Relaxed structures: Cd2SeTe

Shear strain was applied to Cd2SeTe between [0001] and [11-20]. The strain is the decrease of the right angle between them, in hundredths of a radian. Only the atoms relaxed in the strained cells.

Cd2SeTe (P3m1), relaxed in HSE06 (our DFT code):
{"group": "P3m1", "cell": {"a": 4.492, "c": 7.35}, "sites": [["Cd", "1a", 0, 0, 0.5156], ["Cd", "1b", "1/3", "2/3", 0.9849], ["Se", "1a", 0, 0, 0.8776], ["Te", "1b", "1/3", "2/3", 0.3719]]}

Cd2SeTe (P3m1), relaxed in vdW-DF2 (VASP):
{"group": "P3m1", "cell": {"a": 4.653, "c": 7.649}, "sites": [["Cd", "1a", 0, 0, 0.0138], ["Cd", "1c", "2/3", "1/3", 0.4845], ["Se", "1c", "2/3", "1/3", 0.1233], ["Te", "1a", 0, 0, 0.6284]]}

Cd2SeTe (P3m1), +1.5% shear strain between [0001] and [11-20], relaxed in HSE06 (our DFT code):
4
Lattice="0.0168 2.2461 -3.8904 0.0336 4.4922 -0.0001 7.3494 0.0552 0" pbc="T T T"
Se 0.941 5.621 -3.242
Cd 3.602 5.644 -3.242
Cd 0.12 1.133 -0.648
Te 4.625 1.147 -0.649

Cd2SeTe (P3m1), +1.5% shear strain between [0001] and [11-20], relaxed in PBEsol (our DFT code):
4
Lattice="0.0166 2.2216 -3.848 0.0333 4.4433 -0.0001 7.272 0.0546 0" pbc="T T T"
Se 0.929 5.561 -3.206
Cd 3.562 5.581 -3.207
Cd 0.121 1.123 -0.641
Te 4.579 1.133 -0.642

Cd2SeTe (P3m1), +1.5% shear strain between [0001] and [11-20], relaxed in r2SCAN (our DFT code):
4
Lattice="0.0168 2.2434 -3.8858 0.0336 4.4869 -0.0001 7.3409 0.0551 0" pbc="T T T"
Se 0.938 5.615 -3.238
Cd 3.595 5.637 -3.239
Cd 0.123 1.133 -0.647
Te 4.621 1.145 -0.648

Cd2SeTe (P3m1), +1.5% shear strain between [0001] and [11-20], relaxed in vdW-DF2 (VASP):
4
Lattice="0.0175 2.3268 -4.0302 0.035 4.6537 -0.0001 7.6485 0.0572 0" pbc="T T T"
Se 0.987 5.828 -3.358
Cd 3.75 5.842 -3.359
Cd 0.114 1.179 -0.671
Te 4.815 1.184 -0.672

Cd2SeTe (P3m1), +1.5% shear strain between [0001] and [11-20], relaxed in LDA (CP2K):
4
Lattice="0.0165 2.2059 -3.8209 0.0331 4.4119 -0.0001 7.2368 0.0542 0" pbc="T T T"
Se 0.926 5.523 -3.184
Cd 3.541 5.54 -3.184
Cd 0.119 1.116 -0.637
Te 4.56 1.124 -0.637

Cd2SeTe (P3m1), +3% shear strain between [0001] and [11-20], relaxed in HSE06 (our DFT code):
4
Lattice="0.0336 2.2461 -3.8904 0.0673 4.4922 -0.0001 7.3494 0.1103 0" pbc="T T T"
Se 0.984 5.627 -3.241
Cd 3.644 5.673 -3.243
Cd 0.128 1.143 -0.648
Te 4.633 1.171 -0.65

Cd2SeTe (P3m1), +3% shear strain between [0001] and [11-20], relaxed in PBEsol (our DFT code):
4
Lattice="0.0333 2.2216 -3.848 0.0666 4.4433 -0.0001 7.272 0.1091 0" pbc="T T T"
Se 0.97 5.569 -3.205
Cd 3.603 5.608 -3.208
Cd 0.129 1.135 -0.64
Te 4.587 1.155 -0.643

Cd2SeTe (P3m1), +3% shear strain between [0001] and [11-20], relaxed in r2SCAN (our DFT code):
4
Lattice="0.0336 2.2434 -3.8858 0.0672 4.4869 -0.0001 7.3409 0.1102 0" pbc="T T T"
Se 0.98 5.621 -3.236
Cd 3.637 5.665 -3.24
Cd 0.131 1.144 -0.646
Te 4.63 1.168 -0.649

Cd2SeTe (P3m1), +3% shear strain between [0001] and [11-20], relaxed in vdW-DF2 (VASP):
4
Lattice="0.035 2.3268 -4.0302 0.0701 4.6537 -0.0001 7.6485 0.1143 0" pbc="T T T"
Se 1.031 5.835 -3.357
Cd 3.793 5.869 -3.36
Cd 0.123 1.191 -0.671
Te 4.824 1.208 -0.673

Cd2SeTe (P3m1), +3% shear strain between [0001] and [11-20], relaxed in LDA (CP2K):
4
Lattice="0.0331 2.2059 -3.8209 0.0663 4.4119 -0.0001 7.2368 0.1084 0" pbc="T T T"
Se 0.967 5.531 -3.183
Cd 3.583 5.566 -3.185
Cd 0.127 1.129 -0.636
Te 4.568 1.144 -0.638

Cd2SeTe (P3m1), +4.5% shear strain between [0001] and [11-20], relaxed in HSE06 (our DFT code):
4
Lattice="0.0505 2.2461 -3.8904 0.101 4.4922 -0.0001 7.3494 0.1655 0" pbc="T T T"
Se 1.025 5.634 -3.239
Cd 3.686 5.701 -3.244
Te 4.642 1.195 -0.651
Cd 0.136 1.154 -0.646

Cd2SeTe (P3m1), +4.5% shear strain between [0001] and [11-20], relaxed in PBEsol (our DFT code):
4
Lattice="0.05 2.2216 -3.848 0.0999 4.4433 -0.0001 7.272 0.1637 0" pbc="T T T"
Se 1.012 5.575 -3.203
Cd 3.645 5.636 -3.21
Cd 0.137 1.146 -0.638
Te 4.596 1.177 -0.645

Cd2SeTe (P3m1), +4.5% shear strain between [0001] and [11-20], relaxed in r2SCAN (our DFT code):
4
Lattice="0.0504 2.2434 -3.8858 0.1009 4.4869 -0.0001 7.3409 0.1653 0" pbc="T T T"
Se 1.022 5.627 -3.234
Cd 3.679 5.694 -3.242
Te 4.638 1.192 -0.652
Cd 0.139 1.154 -0.644

Cd2SeTe (P3m1), +4.5% shear strain between [0001] and [11-20], relaxed in vdW-DF2 (VASP):
4
Lattice="0.0525 2.3268 -4.0302 0.1051 4.6537 -0.0001 7.6485 0.1714 0" pbc="T T T"
Se 1.074 5.842 -3.356
Cd 3.837 5.899 -3.36
Cd 0.132 1.2 -0.67
Te 4.833 1.234 -0.675

Cd2SeTe (P3m1), +4.5% shear strain between [0001] and [11-20], relaxed in LDA (CP2K):
4
Lattice="0.0497 2.2059 -3.8209 0.0995 4.4119 -0.0001 7.2368 0.1625 0" pbc="T T T"
Se 1.008 5.539 -3.181
Cd 3.624 5.593 -3.187
Cd 0.135 1.141 -0.634
Te 4.577 1.166 -0.64
